Cubic MgAgPdZn from first principles

MgAgPdZn was built from MgRhPdZn (F-43m) by replacing Rh by Ag.

The geometry is from r2SCAN (our DFT code, 500 eV cutoff) under symmetry constraints. Values from PBEsol (our DFT code) follow a separate relaxation.

Computing times, on virtual CPUs of a shared AMD EPYC server
Method | k-points | One run
r2SCAN (our DFT code) | 10×10×10 | 29 s on 1 CPU
PBEsol (our DFT code) | 10×10×10 | 19 s on 1 CPU
r2SCAN-L (VASP) | 10×10×10 | not given
rSCAN (GPAW) | 10×10×10 | not given
HSE06 (our DFT code) | 8×8×8 | 35 s on 4 CPUs
One run is the wall time to compute the 4-atom cell from scratch, at fixed geometry with those k-points, plus any analysis of its bands, orbitals and charges, which differs between methods.

The plasma energy is the unscreened one, from the bands' slopes on the Fermi surface, which was sampled on a fine grid of its own, and not on the k-mesh. It is not the plasmon's energy, which is shifted by transitions between bands. Among metals that have been measured, Drude fits to optical data mostly come within 10% of such values for simple and noble metals. They are up to about 40% lower for transition metals and their compounds, and lower still for strongly correlated ones. The resistivity is only the part that phonons cause in a perfect, ordered crystal, by the Boltzmann equation with harmonic phonons and no thermal expansion. ABINIT's is scaled to our DFT code's PBEsol plasma energy. In tests, half of 74 compounds measured 1.1 to 2 times r2SCAN's value, or 1.2 to 2.1 times PBEsol's, in part from their defects. A quarter measured more, carbides often several times as much, and a few about a third less than was computed.

Property | Method and value
Formation energy (eV/atom) | r2SCAN gives −0.387, PBEsol gives −0.396
Volume per atom (Å³) | r2SCAN gives 15.58, PBEsol gives 15.31
Resistivity from phonons at 300 K (mean over directions), in μΩ cm | r2SCAN gives 5.52, PBEsol gives 5.59
Drude plasma energy (mean over directions), in eV | r2SCAN gives 8.61, PBEsol gives 8.45

It has no band gap in r2SCAN. It has none in HSE06 either.

At 0 K, r2SCAN finds no imaginary vibration in a supercell of 256 atoms.

The crystal is cubic, F-43m (No. 216), with a = 6.293 Å. Its sites are Mg 4a (0, 0, 0); Zn 4b (0, 0, 1/2); Ag 4c (1/4, 1/4, 1/4); Pd 4d (1/4, 1/4, 3/4).